Relaxed structures: Zn7S2Se5

In Zn7S2Se5, every Zn atom was replaced by Cd or Hg. Each began in the structure of Zn7S2Se5, and the atoms and the lattice relaxed within its symmetry.

Cd7S2Se5 (R3m), relaxed in PBE (VASP):
{"group": "R3m", "cell": {"a": 4.33, "c": 74.297}, "sites": [["Cd", "3a", 0, 0, 0.1444], ["Cd", "3a", 0, 0, 0.283], ["Cd", "3a", 0, 0, 0.4291], ["Cd", "3a", 0, 0, 0.5714], ["Cd", "3a", 0, 0, 0.7137], ["Cd", "3a", 0, 0, 0.8598], ["Cd", "3a", 0, 0, 0.9984], ["S", "3a", 0, 0, 0.2484], ["S", "3a", 0, 0, 0.5368], ["Se", "3a", 0, 0, 0.1083], ["Se", "3a", 0, 0, 0.393], ["Se", "3a", 0, 0, 0.6776], ["Se", "3a", 0, 0, 0.8237], ["Se", "3a", 0, 0, 0.9623]]}

Cd7S2Se5 (R3m), relaxed in rev-vdW-DF2 (CP2K):
{"group": "R3m", "cell": {"a": 4.319, "c": 74.114}, "sites": [["Cd", "3a", 0, 0, 0.1445], ["Cd", "3a", 0, 0, 0.2829], ["Cd", "3a", 0, 0, 0.4291], ["Cd", "3a", 0, 0, 0.5715], ["Cd", "3a", 0, 0, 0.7137], ["Cd", "3a", 0, 0, 0.86], ["Cd", "3a", 0, 0, 0.9983], ["S", "3a", 0, 0, 0.2483], ["S", "3a", 0, 0, 0.5368], ["Se", "3a", 0, 0, 0.1084], ["Se", "3a", 0, 0, 0.393], ["Se", "3a", 0, 0, 0.6776], ["Se", "3a", 0, 0, 0.8238], ["Se", "3a", 0, 0, 0.9622]]}

Hg7S2Se5 (R3m), relaxed in rev-vdW-DF2 (CP2K):
{"group": "R3m", "cell": {"a": 4.371, "c": 75.041}, "sites": [["Hg", "3a", 0, 0, 0.0018], ["Hg", "3a", 0, 0, 0.1399], ["Hg", "3a", 0, 0, 0.2864], ["Hg", "3a", 0, 0, 0.4285], ["Hg", "3a", 0, 0, 0.5709], ["Hg", "3a", 0, 0, 0.7172], ["Hg", "3a", 0, 0, 0.8555], ["S", "3a", 0, 0, 0.4633], ["S", "3a", 0, 0, 0.7518], ["Se", "3a", 0, 0, 0.0378], ["Se", "3a", 0, 0, 0.1762], ["Se", "3a", 0, 0, 0.3224], ["Se", "3a", 0, 0, 0.6069], ["Se", "3a", 0, 0, 0.8915]]}
